HfPtIn (P-62m)

This crystal was derived from ZrPtIn (P-62m) by replacing Zr by Hf.

How was it computed?
PBEsol: plane-wave DFT (VASP), gave the structure
MACE-MPA-0: machine-learned potential, relaxed for itself

Computing times, on virtual CPUs of a shared Intel Xeon server
Method | k-points | One run
PBEsol (VASP) | 5×5×9 | not given
v2-sregTM (VASP) | 5×5×9 | not given
r2SCAN (GPAW) | 5×5×9 | 8.3 min on 8 CPUs
MACE-MPA-0 | n/a | under 1 s on 1 CPU
One run is the wall time to compute the 9-atom cell from scratch, at fixed geometry with those k-points, plus any analysis of its bands, orbitals and charges, which differs between methods.

A machine-learned potential finds that this structure, once disturbed, distorts and gains at least 14 meV per atom. The density of states is a broadened average over interpolated bands, and can be 20% or more from the value at the Fermi level itself.

Where are the atoms?
The crystal is hexagonal (P-62m). Its primitive cell in extended XYZ format, in Å:
9
Lattice="7.4032 0 0 -3.7016 6.4114 0 0 0 3.5616" pbc="T T T"
Hf -2.238 3.876 0
Hf 4.475 0 0
Hf 1.464 2.536 0
In -1.001 1.734 1.781
In 2.002 0 1.781
In 2.701 4.678 1.781
Pt 0 0 0
Pt 3.702 2.137 1.781
Pt 0 4.274 1.781

What does the calculation predict?
Formation energy (eV/atom): PBEsol gives −0.775, MACE-MPA-0 gives −0.730
Volume per atom (Å³): PBEsol gives 18.78, MACE-MPA-0 gives 19.32
Bulk modulus (GPa): MACE-MPA-0 gives 143
Density of states at E_F (states/eV per atom): PBEsol gives 0.28

It has no band gap in PBEsol.

What is known of its stability?
At 0 K, MACE-MPA-0 finds it unstable, with imaginary vibration in a supercell of 36 atoms (down to 53i cm⁻¹).